Relaxed structures: In2HfCl2Br4

In In2HfCl2Br4, every In atom was replaced by Na or Tl. Each began in the structure of In2HfCl2Br4, and the atoms and the lattice relaxed within its symmetry.

In2HfCl2Br4 (C2/m), relaxed in r2SCAN (our DFT code):
{"group": "C2/m", "cell": {"a": 12.458, "b": 7.473, "c": 7.617, "beta": 127.12}, "sites": [["Br", "8j", 0.0402, 0.2468, 0.8], ["Cl", "4i", 0.2386, 0, 0.3049], ["Hf", "2a", 0, 0, 0], ["In", "4i", 0.2453, 0, 0.7488]]}

In2HfCl2Br4 (C2/m), relaxed in LDA (GPAW):
{"group": "C2/m", "cell": {"a": 11.799, "b": 7.151, "c": 7.358, "beta": 127.84}, "sites": [["Br", "8j", 0.0407, 0.2526, 0.7944], ["Cl", "4i", 0.2485, 0.5, 0.6826], ["Hf", "2a", 0, 0, 0], ["In", "4i", 0.243, 0, 0.7334]]}

In2HfCl2Br4 (C2/m), relaxed in rev-vdW-DF2 (CP2K):
{"group": "C2/m", "cell": {"a": 12.24, "b": 7.431, "c": 7.574, "beta": 127.53}, "sites": [["Br", "8j", 0.0348, 0.2485, 0.7916], ["Cl", "4i", 0.2454, 0, 0.3018], ["Hf", "2a", 0, 0, 0], ["In", "4i", 0.2462, 0, 0.7356]]}

Na2HfCl2Br4 (C2/m), unstable to distortion according to a learned potential, relaxed in PBEsol (our DFT code) (doubtful: two programs disagree under PBEsol):
{"group": "C2/m", "cell": {"a": 12.159, "b": 7.424, "c": 6.909, "beta": 121.3}, "sites": [["Br", "8j", 0.0657, 0.248, 0.3083], ["Cl", "4i", 0.2178, 0, 0.0687], ["Hf", "2a", 0, 0, 0], ["Na", "4i", 0.2399, 0, 0.6923]]}

Na2HfCl2Br4 (C2/m), unstable to distortion according to a learned potential, relaxed in LDA (GPAW):
{"group": "C2/m", "cell": {"a": 11.661, "b": 7.175, "c": 6.767, "beta": 122.78}, "sites": [["Br", "8j", 0.062, 0.2539, 0.3125], ["Cl", "4i", 0.2331, 0, 0.098], ["Hf", "2a", 0, 0, 0], ["Na", "4i", 0.2409, 0, 0.7072]]}

Tl2HfCl2Br4 (C2/m), relaxed in PBEsol (our DFT code):
{"group": "C2/m", "cell": {"a": 12.265, "b": 7.354, "c": 7.505, "beta": 127.31}, "sites": [["Br", "8j", 0.0381, 0.2492, 0.7956], ["Cl", "4i", 0.2427, 0, 0.3073], ["Hf", "2a", 0, 0, 0], ["Tl", "4i", 0.246, 0, 0.7404]]}

Tl2HfCl2Br4 (C2/m), relaxed in LDA (GPAW):
{"group": "C2/m", "cell": {"a": 11.812, "b": 7.177, "c": 7.364, "beta": 127.77}, "sites": [["Br", "8j", 0.0369, 0.2524, 0.7905], ["Cl", "4i", 0.248, 0.5, 0.6886], ["Hf", "2a", 0, 0, 0], ["Tl", "4i", 0.2462, 0, 0.7314]]}

Tl2HfCl2Br4 (C2/m), relaxed in rev-vdW-DF2 (CP2K):
{"group": "C2/m", "cell": {"a": 12.264, "b": 7.443, "c": 7.578, "beta": 127.54}, "sites": [["Br", "8j", 0.0302, 0.2484, 0.7866], ["Cl", "4i", 0.246, 0, 0.2951], ["Hf", "2a", 0, 0, 0], ["Tl", "4i", 0.2477, 0, 0.7321]]}

Na2HfCl2Br4 (C2/m), held on the lattice of In2HfCl2Br4, relaxed in r2SCAN (our DFT code):
{"group": "C2/m", "cell": {"a": 12.458, "b": 7.472, "c": 7.621, "beta": 127.13}, "sites": [["Br", "8j", 0.066, 0.2473, 0.8367], ["Cl", "4i", 0.227, 0, 0.3517], ["Hf", "2a", 0, 0, 0], ["Na", "4i", 0.247, 0, 0.765]]}

Na2HfCl2Br4 (C2/m), held on the lattice of In2HfCl2Br4, relaxed in PBEsol (our DFT code):
{"group": "C2/m", "cell": {"a": 12.225, "b": 7.322, "c": 7.498, "beta": 127.38}, "sites": [["Br", "8j", 0.064, 0.2503, 0.8308], ["Cl", "4i", 0.233, 0, 0.3532], ["Hf", "2a", 0, 0, 0], ["Na", "4i", 0.2472, 0, 0.7572]]}

Na2HfCl2Br4 (C2/m), held on the lattice of In2HfCl2Br4, relaxed in LDA (GPAW):
{"group": "C2/m", "cell": {"a": 11.798, "b": 7.152, "c": 7.358, "beta": 127.83}, "sites": [["Br", "8j", 0.061, 0.2537, 0.8222], ["Cl", "4i", 0.2437, 0, 0.3561], ["Hf", "2a", 0, 0, 0], ["Na", "4i", 0.2487, 0, 0.7502]]}

Na2HfCl2Br4 (C2/m), held on the lattice of In2HfCl2Br4, relaxed in rev-vdW-DF2 (CP2K):
{"group": "C2/m", "cell": {"a": 12.238, "b": 7.43, "c": 7.571, "beta": 127.53}, "sites": [["Br", "8j", 0.0613, 0.2489, 0.8266], ["Cl", "4i", 0.235, 0, 0.35], ["Hf", "2a", 0, 0, 0], ["Na", "4i", 0.2493, 0, 0.7611]]}
